Relaxed structures: MgZnO2

One point defect at a time was put into MgZnO2: O vacancy (site 6 of 6); Mg vacancy (site 3 of 3); Mg-on-Zn antisite (site 1 of 3). The perfect cell has 36 atoms. Its lattice was held, and the atoms relaxed.

A neutral O vacancy (site 6 of 6) in MgZnO2 (P3m1), 36-atom cell, relaxed in PBE (VASP):
{"group": "P31m", "cell": {"a": 5.713, "c": 15.643}, "sites": [["Mg", "1a", 0, 0, 0.3397], ["Mg", "1a", 0, 0, 0.669], ["Mg", "2b", "1/3", "2/3", 0.332], ["Mg", "2b", "1/3", "2/3", 0.6692], ["Mg", "3c", 0, 0.6657, 0.8352], ["O", "1a", 0, 0, 0.5395], ["O", "1a", 0, 0, 0.8689], ["O", "2b", "1/3", "2/3", 0.2045], ["O", "2b", "1/3", "2/3", 0.5405], ["O", "2b", "1/3", "2/3", 0.8711], ["O", "3c", 0, 0.6662, 0.3702], ["O", "3c", 0, 0.6665, 0.7067], ["O", "3c", 0, 0.6692, 0.0391], ["Zn", "1a", 0, 0, 0.9974], ["Zn", "2b", "1/3", "2/3", 0.0014], ["Zn", "3c", 0, 0.6651, 0.4998], ["Zn", "3c", 0, 0.6982, 0.1686]]}

A neutral Mg vacancy (site 3 of 3) in MgZnO2 (P3m1), 36-atom cell, spin-polarized, relaxed in PBE (VASP):
{"group": "P31m", "cell": {"a": 5.713, "c": 15.643}, "sites": [["Mg", "1a", 0, 0, 0.6707], ["Mg", "2b", "1/3", "2/3", 0.3315], ["Mg", "2b", "1/3", "2/3", 0.6714], ["Mg", "3c", 0, 0.6679, 0.8354], ["O", "1a", 0, 0, 0.1909], ["O", "1a", 0, 0, 0.5427], ["O", "1a", 0, 0, 0.8713], ["O", "2b", "1/3", "2/3", 0.2041], ["O", "2b", "1/3", "2/3", 0.5441], ["O", "2b", "1/3", "2/3", 0.8692], ["O", "3c", 0, 0.6244, 0.3782], ["O", "3c", 0, 0.6633, 0.0359], ["O", "3c", 0, 0.6675, 0.7084], ["Zn", "1a", 0, 0, 0.0004], ["Zn", "2b", "1/3", "2/3", 0.9972], ["Zn", "3c", 0, 0.6684, 0.1661], ["Zn", "3c", 0, 0.669, 0.4997]]}

A neutral Mg-on-Zn antisite (site 1 of 3) in MgZnO2 (P3m1), 36-atom cell, relaxed in PBE (VASP):
{"group": "P31m", "cell": {"a": 5.713, "c": 15.643}, "sites": [["Mg", "1a", 0, 0, 0.0004], ["Mg", "1a", 0, 0, 0.335], ["Mg", "1a", 0, 0, 0.6685], ["Mg", "2b", "1/3", "2/3", 0.3359], ["Mg", "2b", "1/3", "2/3", 0.6689], ["Mg", "3c", 0, 0.6682, 0.8345], ["O", "1a", 0, 0, 0.2065], ["O", "1a", 0, 0, 0.5406], ["O", "1a", 0, 0, 0.8728], ["O", "2b", "1/3", "2/3", 0.2078], ["O", "2b", "1/3", "2/3", 0.5408], ["O", "2b", "1/3", "2/3", 0.8697], ["O", "3c", 0, 0.667, 0.3714], ["O", "3c", 0, 0.6671, 0.7068], ["O", "3c", 0, 0.6684, 0.0376], ["Zn", "2b", "1/3", "2/3", 0.9987], ["Zn", "3c", 0, 0.6649, 0.1667], ["Zn", "3c", 0, 0.6667, 0.5]]}
